Relaxed structures: K2Ag2ThS4

A uniaxial stress strained K2Ag2ThS4 along [100]. Positive strain is tensile. Indices refer to the conventional cell of the ordered crystal (C2/m). The atoms and the rest of the lattice relaxed, so that the only stress is the imposed one.

K2Ag2ThS4 (C2/m), relaxed in HSE06 (our DFT code):
{"group": "C2/m", "cell": {"a": 15.148, "b": 4.183, "c": 7.749, "beta": 110.89}, "sites": [["Ag", "4i", 0.1804, 0.5, 0.985], ["K", "4i", 0.1389, 0, 0.5674], ["S", "4i", 0.0097, 0.5, 0.7624], ["S", "4i", 0.1956, 0, 0.1938], ["Th", "2a", 0, 0, 0]]}

K2Ag2ThS4 (C2/m), relaxed in optB88-vdW (VASP):
{"group": "C2/m", "cell": {"a": 15.067, "b": 4.16, "c": 7.68, "beta": 110.94}, "sites": [["Ag", "4i", 0.1811, 0.5, 0.9859], ["K", "4i", 0.1368, 0, 0.5687], ["S", "4i", 0.0097, 0.5, 0.7559], ["S", "4i", 0.1971, 0, 0.2035], ["Th", "2a", 0, 0, 0]]}

K2Ag2ThS4 (C2/m), -1.6% uniaxial strain along [100], relaxed in HSE06 (our DFT code):
{"group": "C2/m", "cell": {"a": 14.907, "b": 4.193, "c": 7.757, "beta": 110.32}, "sites": [["Ag", "4i", 0.181, 0.5, 0.9887], ["K", "4i", 0.1382, 0, 0.567], ["S", "4i", 0.0105, 0.5, 0.7633], ["S", "4i", 0.1966, 0, 0.1964], ["Th", "2a", 0, 0, 0]]}

K2Ag2ThS4 (C2/m), -1.6% uniaxial strain along [100], relaxed in PBEsol (our DFT code):
{"group": "C2/m", "cell": {"a": 14.599, "b": 4.132, "c": 7.63, "beta": 109.76}, "sites": [["Ag", "4i", 0.1807, 0.5, 0.9897], ["K", "4i", 0.1367, 0, 0.5684], ["S", "4i", 0.0118, 0.5, 0.7596], ["S", "4i", 0.1982, 0, 0.1997], ["Th", "2a", 0, 0, 0]]}

K2Ag2ThS4 (C2/m), -1.6% uniaxial strain along [100], relaxed in r2SCAN (our DFT code):
{"group": "C2/m", "cell": {"a": 14.861, "b": 4.184, "c": 7.736, "beta": 110.38}, "sites": [["Ag", "4i", 0.1827, 0.5, 0.99], ["K", "4i", 0.1368, 0, 0.5671], ["S", "4i", 0.0118, 0.5, 0.7615], ["S", "4i", 0.1975, 0, 0.2003], ["Th", "2a", 0, 0, 0]]}

K2Ag2ThS4 (C2/m), -0.8% uniaxial strain along [100], relaxed in HSE06 (our DFT code):
{"group": "C2/m", "cell": {"a": 15.028, "b": 4.188, "c": 7.752, "beta": 110.61}, "sites": [["Ag", "4i", 0.1807, 0.5, 0.9868], ["K", "4i", 0.1385, 0, 0.5672], ["S", "4i", 0.0101, 0.5, 0.7628], ["S", "4i", 0.1961, 0, 0.1951], ["Th", "2a", 0, 0, 0]]}

K2Ag2ThS4 (C2/m), -0.8% uniaxial strain along [100], relaxed in PBEsol (our DFT code):
{"group": "C2/m", "cell": {"a": 14.718, "b": 4.126, "c": 7.622, "beta": 110.01}, "sites": [["Ag", "4i", 0.1804, 0.5, 0.9879], ["K", "4i", 0.137, 0, 0.5688], ["S", "4i", 0.0115, 0.5, 0.759], ["S", "4i", 0.1977, 0, 0.1983], ["Th", "2a", 0, 0, 0]]}

K2Ag2ThS4 (C2/m), -0.8% uniaxial strain along [100], relaxed in r2SCAN (our DFT code):
{"group": "C2/m", "cell": {"a": 14.982, "b": 4.178, "c": 7.73, "beta": 110.63}, "sites": [["Ag", "4i", 0.1824, 0.5, 0.9881], ["K", "4i", 0.1372, 0, 0.5675], ["S", "4i", 0.0115, 0.5, 0.7611], ["S", "4i", 0.1969, 0, 0.199], ["Th", "2a", 0, 0, 0]]}

K2Ag2ThS4 (C2/m), +0.8% uniaxial strain along [100], relaxed in HSE06 (our DFT code):
{"group": "C2/m", "cell": {"a": 15.271, "b": 4.178, "c": 7.747, "beta": 111.18}, "sites": [["Ag", "4i", 0.1801, 0.5, 0.9835], ["K", "4i", 0.1393, 0, 0.5675], ["S", "4i", 0.0094, 0.5, 0.7621], ["S", "4i", 0.1951, 0, 0.1925], ["Th", "2a", 0, 0, 0]]}

K2Ag2ThS4 (C2/m), +0.8% uniaxial strain along [100], relaxed in PBEsol (our DFT code):
{"group": "C2/m", "cell": {"a": 14.955, "b": 4.116, "c": 7.608, "beta": 110.52}, "sites": [["Ag", "4i", 0.1798, 0.5, 0.9848], ["K", "4i", 0.1377, 0, 0.5695], ["S", "4i", 0.0111, 0.5, 0.7582], ["S", "4i", 0.1967, 0, 0.1958], ["Th", "2a", 0, 0, 0]]}

K2Ag2ThS4 (C2/m), +0.8% uniaxial strain along [100], relaxed in r2SCAN (our DFT code):
{"group": "C2/m", "cell": {"a": 15.224, "b": 4.168, "c": 7.719, "beta": 111.15}, "sites": [["Ag", "4i", 0.1819, 0.5, 0.9849], ["K", "4i", 0.1379, 0, 0.5681], ["S", "4i", 0.011, 0.5, 0.7603], ["S", "4i", 0.1959, 0, 0.1965], ["Th", "2a", 0, 0, 0]]}

K2Ag2ThS4 (C2/m), +1.6% uniaxial strain along [100], relaxed in HSE06 (our DFT code):
{"group": "C2/m", "cell": {"a": 15.392, "b": 4.175, "c": 7.743, "beta": 111.46}, "sites": [["Ag", "4i", 0.1798, 0.5, 0.9823], ["K", "4i", 0.1396, 0, 0.5678], ["S", "4i", 0.0091, 0.5, 0.7618], ["S", "4i", 0.1946, 0, 0.1914], ["Th", "2a", 0, 0, 0]]}

K2Ag2ThS4 (C2/m), +1.6% uniaxial strain along [100], relaxed in PBEsol (our DFT code):
{"group": "C2/m", "cell": {"a": 15.074, "b": 4.112, "c": 7.603, "beta": 110.79}, "sites": [["Ag", "4i", 0.1795, 0.5, 0.9835], ["K", "4i", 0.138, 0, 0.5698], ["S", "4i", 0.0109, 0.5, 0.7579], ["S", "4i", 0.1962, 0, 0.1946], ["Th", "2a", 0, 0, 0]]}

K2Ag2ThS4 (C2/m), +1.6% uniaxial strain along [100], relaxed in r2SCAN (our DFT code):
{"group": "C2/m", "cell": {"a": 15.345, "b": 4.164, "c": 7.713, "beta": 111.4}, "sites": [["Ag", "4i", 0.1817, 0.5, 0.9836], ["K", "4i", 0.1383, 0, 0.5685], ["S", "4i", 0.0108, 0.5, 0.7601], ["S", "4i", 0.1954, 0, 0.1954], ["Th", "2a", 0, 0, 0]]}

K2Ag2ThS4 (C2/m), +1.6% uniaxial strain along [100], relaxed in optB88-vdW (VASP):
{"group": "C2/m", "cell": {"a": 15.309, "b": 4.15, "c": 7.667, "beta": 111.45}, "sites": [["Ag", "4i", 0.1806, 0.5, 0.9832], ["K", "4i", 0.1375, 0, 0.5693], ["S", "4i", 0.0093, 0.5, 0.7552], ["S", "4i", 0.1961, 0, 0.2013], ["Th", "2a", 0, 0, 0]]}

K2Ag2ThS4 (C2/m), +1.6% uniaxial strain along [100], other dimensions held, relaxed in HSE06 (our DFT code):
{"group": "C2/m", "cell": {"a": 15.392, "b": 4.183, "c": 7.765, "beta": 111.19}, "sites": [["Ag", "4i", 0.18, 0.5, 0.983], ["K", "4i", 0.1398, 0, 0.568], ["S", "4i", 0.0097, 0.5, 0.763], ["S", "4i", 0.1943, 0, 0.1908], ["Th", "2a", 0, 0, 0]]}

K2Ag2ThS4 (C2/m), +1.6% uniaxial strain along [100], other dimensions held, relaxed in PBEsol (our DFT code):
{"group": "C2/m", "cell": {"a": 15.074, "b": 4.121, "c": 7.629, "beta": 110.56}, "sites": [["Ag", "4i", 0.1797, 0.5, 0.9841], ["K", "4i", 0.1381, 0, 0.57], ["S", "4i", 0.0114, 0.5, 0.7592], ["S", "4i", 0.1959, 0, 0.1938], ["Th", "2a", 0, 0, 0]]}

K2Ag2ThS4 (C2/m), +1.6% uniaxial strain along [100], other dimensions held, relaxed in r2SCAN (our DFT code):
{"group": "C2/m", "cell": {"a": 15.344, "b": 4.173, "c": 7.739, "beta": 111.19}, "sites": [["Ag", "4i", 0.1818, 0.5, 0.9842], ["K", "4i", 0.1384, 0, 0.5687], ["S", "4i", 0.0113, 0.5, 0.7613], ["S", "4i", 0.1951, 0, 0.1947], ["Th", "2a", 0, 0, 0]]}
